BeHgGeSe4 (I-4)

The starting structure is a calculated one, made by putting other elements into a structure from the Materials Project or the Crystallography Open Database and relaxing it with the learned potential PET-OMat.

Structure relaxed by HSE06 in our DFT code. Also run on that structure: mBJ (VASP). Relaxed separately: r2SCAN (our DFT code) and the machine-learned potential SevenNet-0.

Computing times, on virtual CPUs of a shared AMD EPYC server
Method | k-points | One run
HSE06 (our DFT code) | 4×4×4 | 64 s on 2 CPUs
r2SCAN (our DFT code) | 6×6×6 | 69 s on 1 CPU
mBJ (VASP) | 6×6×6 | not given
v2-sregTM (VASP) | 6×6×6 | not given
HISS (our DFT code) | 3×3×3 | 71 s on 1 CPU
SevenNet-0 | n/a | under 1 s on 1 CPU
One run is the wall time to compute the 7-atom cell from scratch, at fixed geometry with those k-points, plus any analysis of its bands, orbitals and charges, which differs between methods. Semilocal runs correct the energies, forces and stresses of HSE06 (our DFT code) and HISS (our DFT code) for a coarse k-mesh, and a single run's time leaves them out.

Spin-orbit coupling is left out of the properties listed below, though the crystal holds Hg.

Property | Method and value
Band gap (eV) | HSE06 gives 1.73, r2SCAN gives 1.24, mBJ gives 1.68
Formation energy (eV/atom) | HSE06 gives −0.473, r2SCAN gives −0.460, SevenNet-0 gives −0.397
Volume per atom (Å³) | HSE06 gives 24.28, r2SCAN gives 24.29, SevenNet-0 gives 25.17
Bulk modulus (GPa) | SevenNet-0 gives 32
Harmonic-mean electron mass (m_e) | r2SCAN gives 0.141, mBJ gives 0.183
Harmonic-mean hole mass (m_e) | r2SCAN gives 0.28, mBJ gives 0.38
Shear modulus (GPa) | SevenNet-0 gives 15

In HSE06 the gap is direct. Local-orbital LDA in the program GPAW disagrees on the band gap, giving 0.73 eV. The hybrid HISS in our DFT code disagrees on the band gap, giving 2.20 eV.

At 0 K, HSE06 finds no imaginary vibration at the zone centre.

The crystal is tetragonal (I-4). Its primitive cell in extended XYZ format, in Å:
7
Lattice="-2.8576 2.8576 5.2025 2.8576 -2.8576 5.2025 2.8576 2.8576 -5.2025" pbc="T T T"
Be 2.858 0 2.601
Ge 0 0 5.203
Se 1.35 -1.255 3.701
Se 1.603 1.508 1.502
Se 1.508 4.113 -1.502
Se 1.255 1.35 6.704
Hg 0 0 0

Be has 4 Se at 2.25 Å; Hg has 4 Se at 2.66 Å; Ge has 4 Se at 2.38 Å.